Co2PdPt2 (C2/m)

Co2PdPt2 was modelled from Co2PdNi2 (C2/m; itself made from Ni by substitution) by replacing Ni by Pt.

The geometry is from PBEsol (VASP, 500 eV cutoff) under symmetry constraints. Single-point runs followed with r2SCAN (VASP). Values from the machine-learned potential PET-OMat-S follow a separate relaxation.

Computing times, on virtual CPUs of a shared Intel Xeon server
Method | k-points | One run
PBEsol (VASP) | 14×14×14 | not given
r2SCAN (VASP) | 14×14×14 | not given
PET-OMat-S | n/a | under 1 s on 1 CPU
PBEsol+DMFT (w2dynamics) | 14×14×14 | 11 min on 16 CPUs
One run is the wall time to compute the 5-atom cell from scratch, at fixed geometry with those k-points, plus any analysis of its bands, orbitals and charges, which differs between methods. DMFT's k-points and times are for primitive cells, which can have fewer atoms, and one run covers its bands and all the iterations of its loop.

The density of states is a broadened average over interpolated bands, and can be 20% or more from the value at the Fermi level itself. Bulk Co2PdPt2 was computed with parallel spins. At its relaxed geometry under PBEsol, one antiparallel start ends about 215 meV per magnetic atom higher, and no other order was tried.

The crystal is monoclinic (C2/m). Its primitive cell in POSCAR format:
Co2PdPt2
1.0
0 -2.6759 0
-4.3981 1.338 0.034
-1.1554 1.338 -5.6223
Co Pt Pd
2 2 1
Direct
0.3918 0.1879 0.5956
0.6082 0.8121 0.4044
0.1867 0.5967 0.7766
0.8133 0.4033 0.2234
0 0 0

At 0 K, PET-OMat-S finds no imaginary vibration in a supercell of 80 atoms.

Property | Method and value
Spin moment per atom (μB) | PBEsol gives 0.96, r2SCAN gives 1.02
Volume per atom (Å³) | PBEsol gives 13.25, PET-OMat-S gives 13.83
Bulk modulus (GPa) | PET-OMat-S gives 179
Density of states at E_F (states/eV per atom) | PBEsol gives 1.04, r2SCAN gives 0.85

It has no band gap in PBEsol, and the states at the Fermi level are mainly Co d and Pt d. The force field EAM disagrees on the bulk modulus, giving 241 GPa. Dynamical mean-field theory (PBEsol+DMFT in w2dynamics; U = 7.3 eV and J = 0.88 eV on Co d; U = 5.1 eV and J = 0.7 eV on Pd d) describes the paramagnet at 600 K. Such results depend on U and J. The paramagnet is a metal whose quasiparticles are damped, so its mass enhancement is rough. It has a mass enhancement of 3.1 and unscreened d moments of up to 1.4 μB.